Crystal record: Na6Ga2As3P (Cm)

This crystal was modelled from Na3AlAs2 (Ibam) by replacing 25% of the As by P in an ordered pattern, then replacing Al by Ga.

Method
The geometry is from r2SCAN (our DFT code, 500 eV cutoff) under symmetry constraints. Single-point runs followed with the hybrid HSE06 (our DFT code). Values from PBEsol (our DFT code) follow a separate relaxation.

Computing times, on virtual CPUs of a shared AMD EPYC server
Method | k-points | One run
r2SCAN (our DFT code) | 5×5×5 | 2.3 min on 1 CPU
PBEsol (our DFT code) | 5×5×5 | 89 s on 1 CPU
r2SCAN+D4 (our DFT code) | 5×5×5 | 2.6 min on 4 CPUs
HSE06 (our DFT code) | 3×3×3 | 45 s on 2 CPUs
DSH (our DFT code) | 3×3×3 | 67 s on 2 CPUs
One run is the wall time to compute the 12-atom cell from scratch, at fixed geometry with those k-points, plus any analysis of its bands, orbitals and charges, which differs between methods. One run of DSH (our DFT code) leaves out the run for its permittivity.

The formation energy's elemental references include orthorhombic P.

Structure
The crystal is monoclinic (Cm). Its primitive cell in extended XYZ format, in Å:
12
Lattice="-3.4274 6.6678 3.1447 3.4274 -6.6678 3.1447 3.4126 6.6605 -3.1447" pbc="T T T"
Na -0.013 0.031 4.728
Na -0.013 0.031 1.561
Na 1.331 4.233 3.145
Na 2.176 2.504 0
Na 1.323 9.105 0
Na 2.125 -2.553 3.145
Ga -0.015 6.673 1.59
Ga 3.412 0.006 1.555
P 4.754 1.301 0
As -1.427 5.266 3.145
As 1.381 5.295 0
As 2.029 1.411 3.145

Properties
Property | r2SCAN | HSE06 | PBEsol
Band gap (eV) | 1.29 | 1.53 | 0.79
Formation energy (eV/atom) | −0.561 | n/a | −0.413
Volume per atom (Å³) | 23.89 | n/a | 23.79
Bulk modulus (GPa) | n/a | n/a | 21
Harmonic-mean electron mass (m_e) | 0.548 | n/a | 0.101
Harmonic-mean hole mass (m_e) | 0.86 | n/a | 0.81

In r2SCAN the valence edge is mainly As p and P p. Local-orbital LDA in the program SIESTA disagrees on the harmonic-mean hole mass, giving 0.24 m_e. Local-orbital rev-vdW-DF2 in the program CP2K has no result, as its relaxation didn't settle in 14 steps. MS0 in the program VASP has no result, as its relaxation didn't settle in 14 steps.

Stability
At 0 K, r2SCAN finds no imaginary vibration at the zone centre.